Ti2WFe9 (R3m)

The starting structure is that of V2WCo9 (R3m), with Co replaced by Fe, and V replaced by Ti.

Method
VASP relaxed the atoms and the lattice in PBE, with PBE PAW potentials (Ti_pv, Fe_pv, W_sv), a 520 eV cutoff, Gaussian smearing of 0.1 eV and 7×7×7 k-points along the computed cell's own vectors. The spins are collinear and spin–orbit coupling is left out, so no moment has an orbital part. An atom's moment is the part within a sphere round it, so the atoms' moments needn't add up to the cell's. In a test, such moments on V to Ni lay typically 0.2 to 0.4 μB from measured ordered moments. In a test, a search of spin orders like the one below ended with antiparallel spins for three in four known antiferromagnets, and with parallel ones for seven in eight ferromagnets.

Computing times, on virtual CPUs of a shared Intel Xeon server
Method | k-points | Work | Runs | Total CPU time
PBE (VASP) | 7×7×7 | 1 cell of 12 atoms, relaxed | 14 | 120 h
A total includes any relaxation, mostly from another method's geometry, and further runs for band edges, spin states, other properties or references, whose cells and meshes can differ.

The PBE formation energy is against the pure elements, each relaxed by the same method, and has no fitted corrections. In a test on known compounds, such values lay typically 0.05 eV per atom from measured enthalpies, and over 0.18 in one case of ten. It doesn't show whether the crystal is stable against other compounds.

Results
Net spin moment of the 12-atom cell: PBE gives 15.49 μB
Formation energy: PBE gives −0.010 eV/atom
Volume: PBE gives 12.38 Å³ per atom

In PBE the state given has antiparallel spins that don't cancel, and no gap or one of under 0.1 eV. Its spins started with sizes of 3 μB on Fe. The crystal was first relaxed from a start with parallel spins, and one other pattern of signs was then tried at that geometry. The first state is the one given. The other had antiparallel spins that cancel, and lay 15 meV per atom of Fe above it. An order that wasn't tried may lie lower. The relaxation kept the symmetry of the atoms and their starting spins. Any distortions of under 0.02 Å were then averaged out.

Structure
The crystal is trigonal (R3m). Its 12-atom cell in extended XYZ format, in Å:
12
Lattice="5.1155 0 0 -2.5577 -4.4301 0 0 2.9534 -6.555" pbc="T T T"
Ti 2.558 -1.477 -2.23
Ti 0 0 -0.015
Fe 1.327 0.766 -2.175
Fe 3.789 0.766 -2.175
Fe 0 -1.532 -2.175
Fe 1.247 -2.234 -4.391
Fe -1.247 -2.234 -4.391
Fe 2.558 0.037 -4.391
Fe 3.838 0.738 -6.546
Fe 0 -1.475 -6.546
Fe 1.278 0.738 -6.546
W 0 0 -4.303

Spin moments in μB, in the same order of atoms:
PBE: −0.59 −0.64 1.94 1.94 1.94 1.88 1.88 1.88 2.04 2.04 2.04 −0.59